Relaxed structures: RhCo3

In RhCo3, one Co atom in 18 was replaced by Fe or Ir. All runs used one cell of 24 atoms, in which the atoms and the lattice relaxed.

Fe substituting for Co in RhCo3 (P63/mmc), 1 in 18, spin-polarized, relaxed in PBEsol:
24
Lattice="-2.5353 -4.4024 4.0644 5.0712 0 4.0648 -2.5353 4.4024 4.0644" pbc="T T T"
Co -1.232 -0.704 3.034
Co 1.226 -0.703 3.034
Co 0.002 1.414 3.053
Co -1.312 -3.7 5.075
Rh -2.534 -1.472 5.089
Rh 2.535 -1.472 5.073
Fe 0 -1.43 5.081
Co -1.229 0.714 5.074
Co 1.229 0.714 5.087
Co 3.845 0.707 5.081
Rh 0 2.931 5.081
Co -2.536 2.981 5.086
Co 2.536 -2.979 7.113
Rh -0.001 -2.934 7.118
Co -3.845 -0.704 7.114
Co -1.226 -0.703 7.128
Co 1.233 -0.704 7.127
Co -0.001 1.414 7.109
Rh -2.534 1.469 7.107
Rh 2.536 1.474 7.113
Co 1.31 3.699 7.112
Co 0.002 -1.422 9.14
Co 1.226 0.707 9.145
Co -1.223 0.702 9.151

Ir substituting for Co in RhCo3 (P63/mmc), 1 in 18, spin-polarized, relaxed in PBEsol:
24
Lattice="-2.5536 -4.4106 4.0711 5.1077 0 4.0713 -2.5536 4.4106 4.0711" pbc="T T T"
Co -1.246 -0.706 3.034
Co 1.249 -0.709 3.033
Co -0.001 1.421 3.055
Co -1.332 -3.713 5.087
Rh -2.587 -1.467 5.09
Rh 2.587 -1.467 5.088
Ir 0 -1.436 5.089
Co -1.247 0.733 5.081
Co 1.248 0.733 5.097
Co 3.886 0.711 5.093
Rh 0 2.943 5.089
Co -2.545 2.994 5.08
Co 2.554 -2.995 7.125
Co -3.88 -0.709 7.126
Co -1.249 -0.709 7.145
Co 1.247 -0.706 7.144
Co 0.002 1.421 7.122
Rh -2.557 1.451 7.089
Rh 2.554 1.474 7.125
Co 1.327 3.701 7.123
Rh 0.003 -2.96 7.16
Co -0.008 -1.417 9.169
Co -1.221 0.698 9.162
Co 1.222 0.711 9.156
